Computed properties of Sc5Ni (C2/m)

Sc5Ni was modelled from Sc5Co (C2/m) by replacing Co by Ni.

VASP relaxed the cell in r2SCAN, with PBE PAW potentials (Sc_sv, Ni), a 450 eV cutoff, Gaussian smearing of 0.1 eV. That geometry also served for the hybrid HSE06 (VASP). A copy was also relaxed with PBEsol (VASP) and the machine-learned potential PET-OMat-S.

Computing times, on virtual CPUs of a shared Intel Xeon server
Method | k-points | One run
r2SCAN (VASP) | 12×12×6 | not given
PBEsol (VASP) | 12×12×6 | not given
MS-B86bl (VASP) | 12×12×6 | not given
SCAN (VASP) | 12×12×6 | not given
HSE06 (VASP) | 10×10×6 | not given
PET-OMat-S | n/a | under 1 s on 1 CPU
PBEsol+DMFT (w2dynamics) | 10×10×6 | 7.8 min on 8 CPUs
One run is the wall time to compute the 6-atom cell from scratch, at fixed geometry with those k-points, plus any analysis of its bands, orbitals and charges, which differs between methods. HSE06 (VASP) takes its exact exchange from every second k-point along each axis. DMFT's k-points and times are for primitive cells, which can have fewer atoms, and one run covers its bands and all the iterations of its loop.

The properties listed below are for a state with no moment on Ni. HSE06 tends to make a metal's bands too wide and its moments too large, so a GGA is often nearer to measurement. The density of states is a broadened average over interpolated bands, and can be 20% or more from the value at the Fermi level itself.

The crystal is monoclinic, C2/m (No. 12), with a = 11.113 Å, b = 3.316 Å, c = 7.663 Å, β = 112.0°. Its sites are Sc 2a (0, 0, 0), 4i (0.3320, 0, 0.210), 4i (0.3668, 0, 0.629); Ni 2c (0, 0, 1/2).

At 0 K, PET-OMat-S finds no imaginary vibration in a supercell of 48 atoms.

Method | Formation energy (eV/atom) | Volume per atom (Å³) | Bulk modulus (GPa) | Density of states at E_F (states/eV per atom)
r2SCAN | −0.130 | 21.82 | n/a | 1.28
HSE06 | n/a | n/a | n/a | 0.89
PBEsol | −0.132 | 20.80 | n/a | 1.34
PET-OMat-S | −0.129 | 21.74 | 56 | n/a

It has no band gap in r2SCAN, and the states at the Fermi level are mainly Sc d. It has none in HSE06 either. Dynamical mean-field theory (PBEsol+DMFT in w2dynamics; U = 8.5 eV and J = 0.93 eV on Ni d) describes the paramagnet at 600 K. Such results depend on U and J. The paramagnet is a Fermi liquid. It has a mass enhancement of 1.0 and no large unscreened d moment.